Crystal record: SnC3Si12 (Fmm2)

SnC3Si12 was built from GeSi3 (P-4m2; itself made from Si by substitution) by replacing Ge by C, then replacing 25% of the C by Sn in an ordered pattern.

How was it computed?
The geometry is from r2SCAN (VASP, 520 eV cutoff) under symmetry constraints. Single-point runs followed with the hybrid HSE06 (VASP). Values from PBEsol (GPAW) follow a separate relaxation.

Computing times, on virtual CPUs of a shared AMD EPYC server
Method | k-points | One run
r2SCAN (VASP) | 6×6×6 | not given
r2SCAN (GPAW) | 6×6×6 | 31 min on 8 CPUs
PBEsol (GPAW) | 6×6×6 | 7.3 min on 8 CPUs
HSE06 (VASP) | 4×4×4 | not given
One run is the wall time to compute the 16-atom cell from scratch, at fixed geometry with those k-points, plus any analysis of its bands, orbitals and charges, which differs between methods.

The formation energy's elemental references include diamond-cubic C.

Where are the atoms?
data_SnC3Si12
_symmetry_space_group_name_H-M 'Fmm2'
_symmetry_Int_Tables_number 42
_cell_length_a 7.195
_cell_length_b 7.243
_cell_length_c 20.269
_cell_angle_alpha 90
_cell_angle_beta 90
_cell_angle_gamma 90
loop_
_atom_site_label
_atom_site_fract_x
_atom_site_fract_y
_atom_site_fract_z
Si1 0.2796 0 0.4906
Si2 0 0.2375 0.3925
Si3 0.2693 0 0.2528
Si4 0 0 0.3153
Si5 0 0 0.8295
Si6 0 0.1925 0.1136
Si7 0.25 0.25 0.1826
Sn1 0 0 0.5604
C1 0 0 0.0463
C2 0.25 0.25 0.4422

What does the calculation predict?
Band gap (eV): r2SCAN gives 0.09, HSE06 gives 0.46, PBEsol gives 0.00
Formation energy (eV/atom): r2SCAN gives 0.274, PBEsol gives 0.266
Volume per atom (Å³): r2SCAN gives 16.50, PBEsol gives 16.39

The r2SCAN gap is so narrow that the bands may be crossed or inverted.

What is known of its stability?
At 0 K, the machine-learned potential PET-MAD-S 1.6 finds no imaginary vibration in a supercell of 64 atoms. In r2SCAN it is unstable against its elements.